LiSbS2 (P-3m1)

The starting structure is that of MnTe (P6_3/mmc), with Te replaced by S and Mn replaced by equal parts of Li and Sb in one ordered arrangement.

Method
The geometry is from PBEsol (GPAW, 550 eV cutoff) under symmetry constraints. Single-point runs followed with the hybrid B3LYP (PySCF). Values from the machine-learned potential PET-MAD-S 1.6+D3(BJ) follow a separate relaxation.

Computing times, on virtual CPUs of a shared server
Method | k-points | One run
PBEsol (GPAW) | 8×8×4 | 36 s on 2 CPUs
rSCAN (VASP) | 8×8×4 | not given
B3LYP (PySCF) | 5×5×2 | not given
PET-MAD-S 1.6+D3(BJ) | n/a | under 1 s on 1 CPU
One run is the wall time to compute the 4-atom cell from scratch, at fixed geometry with those k-points, plus any analysis of its bands, orbitals and charges, which differs between methods.

A machine-learned potential finds that this structure, once disturbed, distorts and gains at least 48 meV per atom. The B3LYP k-mesh misses a band edge, which was reached by a step of 0.39 eV along the PBEsol bands. The formation energy's elemental references include the S8 molecule.

Properties
Band gap (eV): PBEsol gives 0.92, B3LYP gives 2.12
Formation energy (eV/atom): PBEsol gives −0.673, PET-MAD-S 1.6+D3(BJ) gives −0.799
Volume per atom (Å³): PBEsol gives 20.07, PET-MAD-S 1.6+D3(BJ) gives 20.05
Bulk modulus (GPa): PBEsol gives 48, PET-MAD-S 1.6+D3(BJ) gives 48

In PBEsol the gap is indirect; the valence edge is mainly S p and Sb s; the conduction edge is mainly Sb p and S s.

Experiment
A sample of this composition has been made, with a cell that fits C2/c (Huber et al., 2014).

Stability
At 0 K, PBEsol finds no imaginary vibration at the zone centre, though PET-MAD-S 1.6+D3(BJ) finds it unstable, with imaginary vibration in a supercell of 32 atoms (down to 35i cm⁻¹). In PBEsol another structure, of space group C2/c, lies 63 meV/atom lower.

Structure
The crystal is trigonal (P-3m1). Its primitive cell in POSCAR format:
LiSbS2
1.0
3.8054 0 0
-1.9027 3.2955 0
0 0 6.4028
Li S Sb
1 2 1
Direct
0 0 0.5
0.3333 0.6667 0.2577
0.6667 0.3333 0.7423
0 0 0